Relaxed structures: La2C2N4ClF

In La2C2N4ClF, every N atom was replaced by P or As. Each began in the structure of La2C2N4ClF, and the atoms and the lattice relaxed within its symmetry.

La2C2N4ClF (Pm), relaxed in vdW-DF2 (VASP):
{"group": "Pm", "cell": {"a": 5.504, "b": 3.955, "c": 7.496, "beta": 95.54}, "sites": [["C", "1a", 0.6518, 0, 0.1479], ["C", "1b", 0.3728, 0.5, 0.8533], ["Cl", "1b", 0.7167, 0.5, 0.4639], ["F", "1a", 0.1664, 0, 0.5039], ["La", "1a", 0.8772, 0, 0.7634], ["La", "1b", 0.1669, 0.5, 0.2617], ["N", "1a", 0.4346, 0, 0.1699], ["N", "1a", 0.8727, 0, 0.1239], ["N", "1b", 0.1506, 0.5, 0.8754], ["N", "1b", 0.5902, 0.5, 0.8369]]}

La2C2N4ClF (Pm), relaxed in r2SCAN+SOC (our DFT code):
{"group": "Pm", "cell": {"a": 5.408, "b": 3.895, "c": 7.307, "beta": 95.45}, "sites": [["C", "1a", 0.6516, 0, 0.1471], ["C", "1b", 0.3737, 0.5, 0.8554], ["Cl", "1b", 0.7171, 0.5, 0.4623], ["F", "1a", 0.1643, 0, 0.503], ["La", "1a", 0.8773, 0, 0.7626], ["La", "1b", 0.1668, 0.5, 0.2613], ["N", "1a", 0.4318, 0, 0.1683], ["N", "1a", 0.8751, 0, 0.1236], ["N", "1b", 0.1488, 0.5, 0.877], ["N", "1b", 0.5936, 0.5, 0.8394]]}

La2C2N4ClF (Pm), relaxed in HISS+SOC (our DFT code):
{"group": "Pm", "cell": {"a": 5.392, "b": 3.882, "c": 7.288, "beta": 95.39}, "sites": [["C", "1a", 0.6516, 0, 0.1475], ["C", "1b", 0.3746, 0.5, 0.8563], ["Cl", "1b", 0.7183, 0.5, 0.4631], ["F", "1a", 0.162, 0, 0.5014], ["La", "1a", 0.8782, 0, 0.7631], ["La", "1b", 0.1649, 0.5, 0.2597], ["N", "1a", 0.4336, 0, 0.1692], ["N", "1a", 0.8735, 0, 0.1231], ["N", "1b", 0.151, 0.5, 0.8777], ["N", "1b", 0.5923, 0.5, 0.8389]]}

La2C2P4ClF (Pm), unstable to distortion according to a learned potential, relaxed in r2SCAN (our DFT code):
{"group": "Pm", "cell": {"a": 6.647, "b": 4.588, "c": 7.428, "beta": 102.82}, "sites": [["C", "1a", 0.6634, 0, 0.174], ["C", "1b", 0.3305, 0.5, 0.8181], ["Cl", "1b", 0.8234, 0.5, 0.4537], ["F", "1a", 0.1307, 0, 0.515], ["La", "1a", 0.8554, 0, 0.6827], ["La", "1b", 0.1932, 0.5, 0.3474], ["P", "1a", 0.4699, 0, 0.2771], ["P", "1a", 0.878, 0, 0.1004], ["P", "1b", 0.1289, 0.5, 0.9125], ["P", "1b", 0.5266, 0.5, 0.719]]}

La2C2P4ClF (Pm), unstable to distortion according to a learned potential, relaxed in vdW-DF2 (VASP):
{"group": "Pm", "cell": {"a": 6.818, "b": 4.629, "c": 7.701, "beta": 102.23}, "sites": [["C", "1a", 0.6584, 0, 0.1722], ["C", "1b", 0.3335, 0.5, 0.8182], ["Cl", "1b", 0.8264, 0.5, 0.4607], ["F", "1a", 0.1316, 0, 0.5112], ["La", "1a", 0.8632, 0, 0.693], ["La", "1b", 0.1909, 0.5, 0.3427], ["P", "1a", 0.4683, 0, 0.2728], ["P", "1a", 0.8697, 0, 0.1007], ["P", "1b", 0.137, 0.5, 0.9132], ["P", "1b", 0.521, 0.5, 0.7154]]}

La2C2P4ClF (Pm), unstable to distortion according to a learned potential, relaxed in r2SCAN+SOC (our DFT code):
{"group": "Pm", "cell": {"a": 6.64, "b": 4.587, "c": 7.434, "beta": 102.88}, "sites": [["C", "1a", 0.6633, 0, 0.1741], ["C", "1b", 0.3306, 0.5, 0.818], ["Cl", "1b", 0.8236, 0.5, 0.454], ["F", "1a", 0.1306, 0, 0.5147], ["La", "1a", 0.8556, 0, 0.6829], ["La", "1b", 0.193, 0.5, 0.347], ["P", "1a", 0.4702, 0, 0.2778], ["P", "1a", 0.8776, 0, 0.1001], ["P", "1b", 0.1292, 0.5, 0.9127], ["P", "1b", 0.5265, 0.5, 0.7187]]}

La2C2P4ClF (Pm), unstable to distortion according to a learned potential, relaxed in HISS+SOC (our DFT code):
{"group": "Pm", "cell": {"a": 6.572, "b": 4.613, "c": 7.428, "beta": 102.31}, "sites": [["C", "1a", 0.6676, 0, 0.1774], ["C", "1b", 0.3276, 0.5, 0.8179], ["Cl", "1b", 0.8249, 0.5, 0.455], ["F", "1a", 0.129, 0, 0.5128], ["La", "1a", 0.8525, 0, 0.68], ["La", "1b", 0.1957, 0.5, 0.3448], ["P", "1a", 0.4734, 0, 0.2815], ["P", "1a", 0.8794, 0, 0.099], ["P", "1b", 0.1246, 0.5, 0.9118], ["P", "1b", 0.5253, 0.5, 0.7199]]}
